Crystal record: C5H5ClIAs (P21/m)

This crystal was built from C5H5ClIN (P21/m) by replacing N by As.

Method
r2SCAN+D3(BJ): meta-GGA DFT (our DFT code), gave the structure
HSE06+D3(BJ): hybrid DFT (VASP), at the r2SCAN+D3(BJ) geometry

Computing times, on virtual CPUs of a shared AMD EPYC server
Method | k-points | One run
r2SCAN+D3(BJ) (our DFT code) | 3×4×3 | 78 s on 1 CPU
r2SCAN+D3(BJ) (VASP) | 3×4×3 | not given
r2SCAN+D3(BJ)-ATM (our DFT code) | 3×4×3 | 49 s on 1 CPU
DD-r2SCANH (VASP) | 2×2×2 | not given
HSE06+D3(BJ) (VASP) | 3×3×3 | not given
One run is the wall time to compute the 26-atom cell from scratch, at fixed geometry with those k-points, plus any analysis of its bands, orbitals and charges, which differs between methods. One run of DD-r2SCANH (VASP) leaves out the run for its permittivity. Semilocal runs correct the energies, forces and stresses of HSE06+D3(BJ) (VASP) for a coarse k-mesh, and a single run's time leaves them out.

An atom moved by 1.7 Å as the cell relaxed, so its bonds may not be those that it was built with. The cell's proportions changed by 49% as it relaxed. Spin-orbit coupling is left out of the properties listed below, though the crystal holds I. The formation energy's elemental references include diamond-cubic C and the I2 molecule. The HSE06+D3(BJ) k-mesh is coarse, which can put its gap about 0.05 eV off.

Structure
The crystal is monoclinic, P21/m (No. 11), with a = 7.442 Å, b = 6.592 Å, c = 8.889 Å, β = 96.3°. Its sites are H 2e (0.381, 3/4, 0.102), 2e (0.334, 1/4, 0.739), 2e (0.141, 3/4, 0.299), 2e (0.394, 1/4, 0.318), 2e (0.647, 1/4, 0.169); C 2e (0.505, 3/4, 0.048), 2e (0.332, 1/4, 0.861), 2e (0.188, 1/4, 0.135), 2e (0.367, 1/4, 0.196), 2e (0.512, 1/4, 0.110); As 2e (0.107, 1/4, 0.930); Cl 2e (0.026, 1/4, 0.262); I 2e (0.292, 3/4, 0.446).

Properties
Band gap (eV): r2SCAN+D3(BJ) gives 2.71, HSE06+D3(BJ) gives 3.26
Formation energy (eV/atom): r2SCAN+D3(BJ) gives 0.022
Volume per atom (Å³): r2SCAN+D3(BJ) gives 16.67

In r2SCAN+D3(BJ) the gap is direct; the valence edge is mainly C p and As p; the conduction edge is mainly C p and As p. The hybrid DD-r2SCANH in the program VASP disagrees on the band gap, giving 4.50 eV. The machine-learned potential PET-OMAD-S+D3(BJ) has no result, as it relaxes the crystal to another structure.

Stability
At 0 K, rVV10 in our DFT code finds a vibration that is very soft or unstable. In r2SCAN+D3(BJ) it is unstable against its elements.